Relaxed structures: Rb5NaO2Te

In Rb5NaO2Te, one Te atom in 4 was replaced by Cl or As. All runs used one cell of 36 atoms, in which the atoms and the lattice relaxed.

Rb5NaO2Te (P4/mmm), relaxed in r2SCAN+D3(BJ) (our DFT code):
{"group": "P4/mmm", "cell": {"a": 5.524, "c": 10.305}, "sites": [["Na", "1b", 0, 0, 0.5], ["O", "2g", 0, 0, 0.2909], ["Rb", "1a", 0, 0, 0], ["Rb", "4i", 0, 0.5, 0.2412], ["Te", "1c", 0.5, 0.5, 0]]}

Rb5NaO2Te (P4/mmm), relaxed in N12-SX (VASP):
{"group": "P4/mmm", "cell": {"a": 5.561, "c": 10.395}, "sites": [["Na", "1b", 0, 0, 0.5], ["O", "2g", 0, 0, 0.2922], ["Rb", "1a", 0, 0, 0], ["Rb", "4i", 0, 0.5, 0.2404], ["Te", "1c", 0.5, 0.5, 0]]}

Cl substituting for Te in Rb5NaO2Te (P4/mmm), 1 in 4, spin-polarized, relaxed in r2SCAN (our DFT code):
{"group": "I4/mmm", "cell": {"a": 11.146, "c": 20.38}, "sites": [["Cl", "2a", 0, 0, 0], ["Na", "8f", 0.25, 0.25, 0.25], ["O", "16m", 0.2465, 0.2465, 0.1429], ["Rb", "8h", 0.2393, 0.2393, 0.5], ["Rb", "16n", 0, 0.2458, 0.1186], ["Rb", "16n", 0, 0.2511, 0.3743], ["Te", "2b", 0, 0, 0.5], ["Te", "4c", 0, 0.5, 0]]}

Cl substituting for Te in Rb5NaO2Te (P4/mmm), 1 in 4, spin-polarized, relaxed in PBEsol (our DFT code):
{"group": "I4/mmm", "cell": {"a": 11.046, "c": 20.242}, "sites": [["Cl", "2a", 0, 0, 0], ["Na", "8f", 0.25, 0.25, 0.25], ["O", "16m", 0.2467, 0.2467, 0.142], ["Rb", "8h", 0.2385, 0.2385, 0.5], ["Rb", "16n", 0, 0.2476, 0.1182], ["Rb", "16n", 0, 0.2519, 0.3747], ["Te", "2b", 0, 0, 0.5], ["Te", "4c", 0, 0.5, 0]]}

Cl substituting for Te in Rb5NaO2Te (P4/mmm), 1 in 4, spin-polarized, relaxed in r2SCAN+D3(BJ) (our DFT code):
{"group": "I4/mmm", "cell": {"a": 11.063, "c": 20.249}, "sites": [["Cl", "2b", 0, 0, 0.5], ["Na", "8f", 0.25, 0.25, 0.25], ["O", "16m", 0.2464, 0.2464, 0.3572], ["Rb", "8h", 0.2394, 0.2394, 0], ["Rb", "16n", 0, 0.2448, 0.3817], ["Rb", "16n", 0, 0.2511, 0.1261], ["Te", "2a", 0, 0, 0], ["Te", "4c", 0, 0.5, 0]]}

Cl substituting for Te in Rb5NaO2Te (P4/mmm), 1 in 4, spin-polarized, relaxed in HSE06 (VASP):
{"group": "I4/mmm", "cell": {"a": 11.162, "c": 20.487}, "sites": [["Cl", "2b", 0, 0, 0.5], ["Na", "8f", 0.25, 0.25, 0.25], ["O", "16m", 0.2467, 0.2467, 0.3567], ["Rb", "8h", 0.2396, 0.2396, 0], ["Rb", "16n", 0, 0.2484, 0.3803], ["Rb", "16n", 0, 0.251, 0.1255], ["Te", "2a", 0, 0, 0], ["Te", "4c", 0, 0.5, 0]]}

As substituting for Te in Rb5NaO2Te (P4/mmm), 1 in 4, spin-polarized, relaxed in r2SCAN (our DFT code):
{"group": "I4/mmm", "cell": {"a": 11.135, "c": 20.614}, "sites": [["As", "2b", 0, 0, 0.5], ["Na", "8f", 0.25, 0.25, 0.25], ["O", "16m", 0.249, 0.249, 0.3551], ["Rb", "8h", 0.2496, 0.2496, 0], ["Rb", "16n", 0, 0.2478, 0.3826], ["Rb", "16n", 0, 0.2508, 0.121], ["Te", "2a", 0, 0, 0], ["Te", "4c", 0, 0.5, 0]]}

As substituting for Te in Rb5NaO2Te (P4/mmm), 1 in 4, spin-polarized, relaxed in PBEsol (our DFT code):
{"group": "I4/mmm", "cell": {"a": 10.979, "c": 20.572}, "sites": [["As", "2b", 0, 0, 0.5], ["Na", "8f", 0.25, 0.25, 0.25], ["O", "16m", 0.2497, 0.2497, 0.3555], ["Rb", "8h", 0.2487, 0.2487, 0], ["Rb", "16n", 0, 0.2446, 0.3818], ["Rb", "16n", 0, 0.2518, 0.1206], ["Te", "2a", 0, 0, 0], ["Te", "4c", 0, 0.5, 0]]}

As substituting for Te in Rb5NaO2Te (P4/mmm), 1 in 4, spin-polarized, relaxed in r2SCAN+D3(BJ) (our DFT code):
{"group": "I4/mmm", "cell": {"a": 11.047, "c": 20.51}, "sites": [["As", "2b", 0, 0, 0.5], ["Na", "8f", 0.25, 0.25, 0.25], ["O", "16m", 0.249, 0.249, 0.3551], ["Rb", "8h", 0.2496, 0.2496, 0], ["Rb", "16n", 0, 0.2475, 0.3825], ["Rb", "16n", 0, 0.2509, 0.1213], ["Te", "2a", 0, 0, 0], ["Te", "4c", 0, 0.5, 0]]}

As substituting for Te in Rb5NaO2Te (P4/mmm), 1 in 4, spin-polarized, relaxed in HSE06 (VASP):
{"group": "I4/mmm", "cell": {"a": 11.109, "c": 20.829}, "sites": [["As", "2b", 0, 0, 0.5], ["Na", "8f", 0.25, 0.25, 0.25], ["O", "16m", 0.2497, 0.2497, 0.3541], ["Rb", "8h", 0.2487, 0.2487, 0], ["Rb", "16n", 0, 0.2463, 0.3804], ["Rb", "16n", 0, 0.2512, 0.121], ["Te", "2a", 0, 0, 0], ["Te", "4c", 0, 0.5, 0]]}
